Relaxed structures: Mo2S2SeTe

In Mo2S2SeTe, one Te atom in 4 was replaced by I or Bi. All runs used one cell of 24 atoms, in which the atoms and the lattice relaxed.

Mo2S2SeTe (P3m1), relaxed in vdW-DF-C09 (SIESTA):
{"group": "P3m1", "cell": {"a": 3.283, "c": 12.741}, "sites": [["Mo", "1a", 0, 0, 0.2721], ["Mo", "1b", "1/3", "2/3", 0.735], ["S", "1a", 0, 0, 0.6154], ["S", "1b", "1/3", "2/3", 0.39], ["Se", "1a", 0, 0, 0.869], ["Te", "1b", "1/3", "2/3", 0.1185]]}

I substituting for Te in Mo2S2SeTe (P3m1), 1 in 4, relaxed in r2SCAN+D3(BJ) (VASP) (doubtful):
{"group": "P3m1", "cell": {"a": 6.573, "c": 12.958}, "sites": [["I", "1a", 0, 0, 0.8848], ["Mo", "1a", 0, 0, 0.2642], ["Mo", "1c", "2/3", "1/3", 0.7278], ["Mo", "3d", 0.1667, 0.3334, 0.7281], ["Mo", "3d", 0.5001, 0.0001, 0.2642], ["S", "1a", 0, 0, 0.6142], ["S", "1c", "2/3", "1/3", 0.3804], ["S", "3d", 0.0035, 0.5017, 0.6132], ["S", "3d", 0.1667, 0.3333, 0.3803], ["Se", "1c", "2/3", "1/3", 0.1349], ["Se", "3d", 0.1667, 0.3334, 0.1349], ["Te", "3d", 0.5004, 0.0009, 0.8771]]}

I substituting for Te in Mo2S2SeTe (P3m1), 1 in 4, relaxed in PBE+D3(BJ) (VASP):
{"group": "P3m1", "cell": {"a": 6.52, "c": 12.673}, "sites": [["I", "1a", 0, 0, 0.8877], ["Mo", "1a", 0, 0, 0.2635], ["Mo", "1c", "2/3", "1/3", 0.7285], ["Mo", "3d", 0.1666, 0.3331, 0.7289], ["Mo", "3d", 0.5001, 0.0001, 0.2634], ["S", "1a", 0, 0, 0.611], ["S", "1c", "2/3", "1/3", 0.3831], ["S", "3d", 0.0029, 0.5015, 0.6105], ["S", "3d", 0.1667, 0.3334, 0.383], ["Se", "1c", "2/3", "1/3", 0.1295], ["Se", "3d", 0.1667, 0.3334, 0.1296], ["Te", "3d", 0.5005, 0.0009, 0.8835]]}

I substituting for Te in Mo2S2SeTe (P3m1), 1 in 4, relaxed in vdW-DF-C09 (SIESTA):
{"group": "P3m1", "cell": {"a": 6.556, "c": 12.746}, "sites": [["I", "1a", 0, 0, 0.8885], ["Mo", "1a", 0, 0, 0.2647], ["Mo", "1c", "2/3", "1/3", 0.7272], ["Mo", "3d", 0.1666, 0.3332, 0.7275], ["Mo", "3d", 0.5001, 0.0002, 0.2646], ["S", "1a", 0, 0, 0.61], ["S", "1c", "2/3", "1/3", 0.3844], ["S", "3d", 0.0029, 0.5015, 0.6092], ["S", "3d", 0.1667, 0.3334, 0.3843], ["Se", "1c", "2/3", "1/3", 0.1302], ["Se", "3d", 0.1667, 0.3335, 0.1303], ["Te", "3d", 0.5003, 0.0006, 0.8825]]}

Bi substituting for Te in Mo2S2SeTe (P3m1), 1 in 4, relaxed in r2SCAN+D3(BJ) (VASP):
{"group": "P3m1", "cell": {"a": 6.589, "c": 12.922}, "sites": [["Bi", "1a", 0, 0, 0.8896], ["Mo", "1a", 0, 0, 0.2668], ["Mo", "1c", "2/3", "1/3", 0.724], ["Mo", "3d", 0.166, 0.3321, 0.723], ["Mo", "3d", 0.5001, 0.0001, 0.2672], ["S", "1a", 0, 0, 0.6121], ["S", "1c", "2/3", "1/3", 0.3831], ["S", "3d", 0.1665, 0.333, 0.383], ["S", "3d", 0.5002, 0.0004, 0.6119], ["Se", "1c", "2/3", "1/3", 0.1375], ["Se", "3d", 0.167, 0.334, 0.1376], ["Te", "3d", 0.0006, 0.5003, 0.8728]]}

Bi substituting for Te in Mo2S2SeTe (P3m1), 1 in 4, relaxed in PBE+D3(BJ) (VASP):
{"group": "P3m1", "cell": {"a": 6.53, "c": 12.674}, "sites": [["Bi", "1a", 0, 0, 0.8983], ["Mo", "1a", 0, 0, 0.2654], ["Mo", "1c", "2/3", "1/3", 0.7254], ["Mo", "3d", 0.1646, 0.3291, 0.7245], ["Mo", "3d", 0.5001, 0.0002, 0.2659], ["S", "1a", 0, 0, 0.6078], ["S", "1c", "2/3", "1/3", 0.385], ["S", "3d", 0.0007, 0.5004, 0.6096], ["S", "3d", 0.1665, 0.3331, 0.3849], ["Se", "1c", "2/3", "1/3", 0.1318], ["Se", "3d", 0.1673, 0.3346, 0.1322], ["Te", "3d", 0.0005, 0.5003, 0.8784]]}

Bi substituting for Te in Mo2S2SeTe (P3m1), 1 in 4, relaxed in vdW-DF-C09 (SIESTA):
{"group": "P3m1", "cell": {"a": 6.57, "c": 12.745}, "sites": [["Bi", "1a", 0, 0, 0.8959], ["Mo", "1a", 0, 0, 0.2672], ["Mo", "1c", "2/3", "1/3", 0.7234], ["Mo", "3d", 0.165, 0.3301, 0.7227], ["Mo", "3d", 0.5001, 0.0002, 0.2676], ["S", "1a", 0, 0, 0.607], ["S", "1c", "2/3", "1/3", 0.3867], ["S", "3d", 0.0004, 0.5002, 0.6081], ["S", "3d", 0.1665, 0.3331, 0.3866], ["Se", "1c", "2/3", "1/3", 0.133], ["Se", "3d", 0.1672, 0.3343, 0.1334], ["Te", "3d", 0.0004, 0.5002, 0.8773]]}
